Crystal record: TiVNi2Al (P42/mnm)

The starting structure is that of Ti2Ni2In (P42/mnm), with the Ti on one of its sites replaced by V, and In replaced by Al.

VASP relaxed the atoms and the lattice in PBE, with PBE PAW potentials (Al, Ti_pv, V_pv, Ni_pv), a 520 eV cutoff, Gaussian smearing of 0.1 eV and 4×4×4 k-points along the computed cell's own vectors. The spins are collinear and spin–orbit coupling is left out, so no moment has an orbital part. An atom's moment is the part within a sphere round it, so the atoms' moments needn't add up to the cell's.

Computing times, on virtual CPUs of a shared server
Method | k-points | Work | Runs | Total CPU time
PBE (VASP) | 4×4×4 | 1 cell of 20 atoms, relaxed | 5 | 3.3 h
A total includes any relaxation, mostly from another method's geometry, and further runs for band edges, spin states, other properties or references, whose cells and meshes can differ.

The PBE formation energy is against the pure elements, each relaxed by the same method, and has no fitted corrections. In a test on known compounds, such values lay typically 0.05 eV per atom from measured enthalpies, and over 0.18 in one case of ten. It doesn't show whether the crystal is stable against other compounds.

The crystal is tetragonal, P42/mnm (No. 136), with a = 6.566 Å, c = 6.202 Å. These and the sites are of the conventional cell, and the computed one has 20 atoms.

Element | Site | Position | Spin moment in PBE (μB)
Al | 4d | 0, 1/2, 1/4 | 0.00
Ti | 4f | 0.1912, 0.1912, 0 | 0.00
V | 4g | 0.3580, 0.6420, 0 | 0.00
Ni | 8j | 0.3681, 0.3681, 0.2940 | 0.00

Net spin moment of the 20-atom cell: PBE gives 0.00 μB
Formation energy: PBE gives −0.373 eV/atom
Volume: PBE gives 13.37 Å³ per atom

In PBE the state given has no atom with a moment of 0.1 μB or more, and no gap or one of under 0.1 eV. Its spins started with sizes of 2.5 μB on V and 1.5 μB on Ni. The crystal was first relaxed from a start with parallel spins, and two other patterns of signs were then tried at that geometry. Both ended with much the same moments as the first. An order that wasn't tried may lie lower. The relaxation kept the symmetry of the atoms and their starting spins. Any distortions of under 0.02 Å were then averaged out.